Crystal record: CuAl6Ge2 (P-62m)

CuAl6Ge2 was modelled from PtAl6Ge2 (P-62m) by replacing Pt by Cu.

PBEsol: plane-wave DFT (our DFT code), gave the structure
PET-OMAD-S: machine-learned potential, relaxed for itself
r2SCAN: meta-GGA DFT (our DFT code), relaxed for itself
OFR2: meta-GGA DFT (VASP), relaxed for itself

Computing times, on virtual CPUs of a shared AMD EPYC server
Method | k-points | One run
PBEsol (our DFT code) | 6×6×8 | 25 s on 1 CPU
r2SCAN (our DFT code) | 6×6×8 | 51 s on 1 CPU
OFR2 (VASP) | 6×6×8 | not given
HSE06 (our DFT code) | 6×6×8 | 75 s on 4 CPUs
HISS (our DFT code) | 6×6×8 | 97 s on 4 CPUs
PET-OMAD-S | n/a | under 1 s on 1 CPU
One run is the wall time to compute the 9-atom cell from scratch, at fixed geometry with those k-points, plus any analysis of its bands, orbitals and charges, which differs between methods.

OFR2 is an orbital-free form of r2SCAN, made for metals, which takes the density's Laplacian in place of the kinetic energy density. The density of states is a broadened average over interpolated bands, and can be 20% or more from the value at the Fermi level itself.

The crystal is hexagonal (P-62m). Its primitive cell in extended XYZ format, in Å:
9
Lattice="6.6812 0 0 -3.3406 5.7861 0 0 0 3.8048" pbc="T T T"
Al 2.57 0 0
Al 2.056 3.56 0
Al -1.285 2.226 0
Al 5.049 0 1.902
Al 0.816 1.413 1.902
Al -2.525 4.373 1.902
Ge 0 3.857 1.902
Ge 3.341 1.929 1.902
Cu 0 0 0

At 0 K, PBEsol finds it unstable against strain.

Property | PBEsol | PET-OMAD-S | r2SCAN | OFR2
Formation energy (eV/atom) | −0.011 | −0.010 | 0.056 | 0.035
Volume per atom (Å³) | 16.34 | 16.39 | 16.30 | 16.26
Bulk modulus (GPa) | n/a | 78 | n/a | n/a
Density of states at E_F (states/eV per atom) | 0.38 | n/a | 0.37 | 0.39
Highest phonon at Γ (cm⁻¹) | 317 | 302 | n/a | n/a

It has no band gap in PBEsol. It has none in HSE06 or HISS either.